Relaxed structures: ScMoCr4

In ScMoCr4, every Cr atom was replaced by V or Fe. Each began in the structure of ScMoCr4, and the atoms and the lattice relaxed within its symmetry.

ScMoCr4 (F-43m), relaxed in OFR2 (VASP):
{"group": "F-43m", "cell": {"a": 6.844}, "sites": [["Cr", "16e", 0.1246, 0.1246, 0.6246], ["Mo", "4c", 0.25, 0.25, 0.25], ["Sc", "4a", 0, 0, 0]]}

ScMoCr4 (F-43m), relaxed in HISS (our DFT code):
{"group": "F-43m", "cell": {"a": 6.82}, "sites": [["Cr", "16e", 0.1246, 0.1246, 0.6246], ["Mo", "4c", 0.25, 0.25, 0.25], ["Sc", "4a", 0, 0, 0]]}

ScMoV4 (F-43m), relaxed in PBEsol (our DFT code):
{"group": "F-43m", "cell": {"a": 7.067}, "sites": [["Mo", "4c", 0.25, 0.25, 0.25], ["Sc", "4a", 0, 0, 0], ["V", "16e", 0.1253, 0.1253, 0.6253]]}

ScMoV4 (F-43m), relaxed in LDA (GPAW):
{"group": "F-43m", "cell": {"a": 6.998}, "sites": [["Mo", "4c", 0.25, 0.25, 0.25], ["Sc", "4a", 0, 0, 0], ["V", "16e", 0.1252, 0.1252, 0.6252]]}

ScMoV4 (F-43m), relaxed in OFR2 (VASP):
{"group": "F-43m", "cell": {"a": 7.1}, "sites": [["Mo", "4c", 0.25, 0.25, 0.25], ["Sc", "4a", 0, 0, 0], ["V", "16e", 0.1253, 0.1253, 0.6253]]}

ScMoV4 (F-43m), relaxed in HSE06 (our DFT code):
{"group": "F-43m", "cell": {"a": 7.093}, "sites": [["Mo", "4c", 0.25, 0.25, 0.25], ["Sc", "4a", 0, 0, 0], ["V", "16e", 0.1266, 0.1266, 0.6266]]}

ScMoV4 (F-43m), relaxed in HISS (our DFT code):
{"group": "F-43m", "cell": {"a": 7.075}, "sites": [["Mo", "4c", 0.25, 0.25, 0.25], ["Sc", "4a", 0, 0, 0], ["V", "16e", 0.1273, 0.1273, 0.6273]]}

ScMoFe4 (F-43m), spin-polarized, relaxed in PBEsol (our DFT code):
{"group": "F-43m", "cell": {"a": 6.702}, "sites": [["Fe", "16e", 0.1251, 0.1251, 0.6251], ["Mo", "4c", 0.25, 0.25, 0.25], ["Sc", "4a", 0, 0, 0]]}

ScMoFe4 (F-43m), spin-polarized, relaxed in OFR2 (VASP) (doubtful):
{"group": "F-43m", "cell": {"a": 6.759}, "sites": [["Fe", "16e", 0.1242, 0.1242, 0.6242], ["Mo", "4c", 0.25, 0.25, 0.25], ["Sc", "4a", 0, 0, 0]]}

ScMoV4 (F-43m), held on the lattice of ScMoCr4, relaxed in r2SCAN (our DFT code):
{"group": "F-43m", "cell": {"a": 6.89}, "sites": [["Mo", "4c", 0.25, 0.25, 0.25], ["Sc", "4a", 0, 0, 0], ["V", "16e", 0.1254, 0.1254, 0.6254]]}

ScMoV4 (F-43m), held on the lattice of ScMoCr4, relaxed in PBEsol (our DFT code):
{"group": "F-43m", "cell": {"a": 6.845}, "sites": [["Mo", "4c", 0.25, 0.25, 0.25], ["Sc", "4a", 0, 0, 0], ["V", "16e", 0.1253, 0.1253, 0.6253]]}

ScMoV4 (F-43m), held on the lattice of ScMoCr4, relaxed in LDA (GPAW):
{"group": "F-43m", "cell": {"a": 6.781}, "sites": [["Mo", "4c", 0.25, 0.25, 0.25], ["Sc", "4a", 0, 0, 0], ["V", "16e", 0.1252, 0.1252, 0.6252]]}

ScMoV4 (F-43m), held on the lattice of ScMoCr4, relaxed in OFR2 (VASP):
{"group": "F-43m", "cell": {"a": 6.844}, "sites": [["Mo", "4c", 0.25, 0.25, 0.25], ["Sc", "4a", 0, 0, 0], ["V", "16e", 0.1253, 0.1253, 0.6253]]}

ScMoV4 (F-43m), held on the lattice of ScMoCr4, relaxed in HSE06 (our DFT code):
{"group": "F-43m", "cell": {"a": 6.846}, "sites": [["Mo", "4c", 0.25, 0.25, 0.25], ["Sc", "4a", 0, 0, 0], ["V", "16e", 0.1261, 0.1261, 0.6261]]}

ScMoV4 (F-43m), held on the lattice of ScMoCr4, relaxed in HISS (our DFT code):
{"group": "F-43m", "cell": {"a": 6.82}, "sites": [["Mo", "4c", 0.25, 0.25, 0.25], ["Sc", "4a", 0, 0, 0], ["V", "16e", 0.1266, 0.1266, 0.6266]]}
